Relaxed structures: Cd5HgSe5Te

One point defect at a time was put into Cd5HgSe5Te: Te-on-Se antisite (site 5 of 5); Cd vacancy (site 1 of 5). The perfect cell has 36 atoms. Its lattice was held, and the atoms relaxed.

A neutral Te-on-Se antisite (site 5 of 5) in Cd5HgSe5Te (P3m1), 36-atom cell, relaxed in PBEsol (Quantum ESPRESSO):
{"group": "P31m", "cell": {"a": 7.552, "c": 21.404}, "sites": [["Cd", "1a", 0, 0, 0.6585], ["Cd", "1a", 0, 0, 0.9881], ["Cd", "2b", "1/3", "2/3", 0.6641], ["Cd", "2b", "1/3", "2/3", 0.9936], ["Cd", "3c", 0, 0.3296, 0.1767], ["Cd", "3c", 0, 0.3363, 0.5008], ["Cd", "3c", 0, 0.3495, 0.8307], ["Hg", "1a", 0, 0, 0.3411], ["Hg", "2b", "1/3", "2/3", 0.3372], ["Se", "1a", 0, 0, 0.4646], ["Se", "2b", "1/3", "2/3", 0.4615], ["Se", "2b", "1/3", "2/3", 0.7879], ["Se", "3c", 0, 0.3313, 0.2987], ["Se", "3c", 0, 0.3364, 0.6241], ["Se", "3c", 0, 0.3369, 0.954], ["Te", "1a", 0, 0, 0.1207], ["Te", "1a", 0, 0, 0.789], ["Te", "2b", "1/3", "2/3", 0.1248]]}

A neutral Cd vacancy (site 1 of 5) in Cd5HgSe5Te (P3m1), 36-atom cell, relaxed in PBEsol (Quantum ESPRESSO):
{"group": "P31m", "cell": {"a": 7.552, "c": 21.404}, "sites": [["Cd", "1a", 0, 0, 0.5018], ["Cd", "1a", 0, 0, 0.8275], ["Cd", "2b", "1/3", "2/3", 0.1711], ["Cd", "2b", "1/3", "2/3", 0.4992], ["Cd", "2b", "1/3", "2/3", 0.833], ["Cd", "3c", 0, 0.6647, 0.6657], ["Cd", "3c", 0, 0.6719, 0.9979], ["Hg", "3c", 0, 0.6862, 0.3337], ["Se", "1a", 0, 0, 0.2811], ["Se", "1a", 0, 0, 0.6264], ["Se", "1a", 0, 0, 0.9514], ["Se", "2b", "1/3", "2/3", 0.2956], ["Se", "2b", "1/3", "2/3", 0.6241], ["Se", "2b", "1/3", "2/3", 0.9578], ["Se", "3c", 0, 0.6639, 0.7903], ["Se", "3c", 0, 0.6682, 0.4595], ["Te", "3c", 0, 0.7204, 0.1295]]}
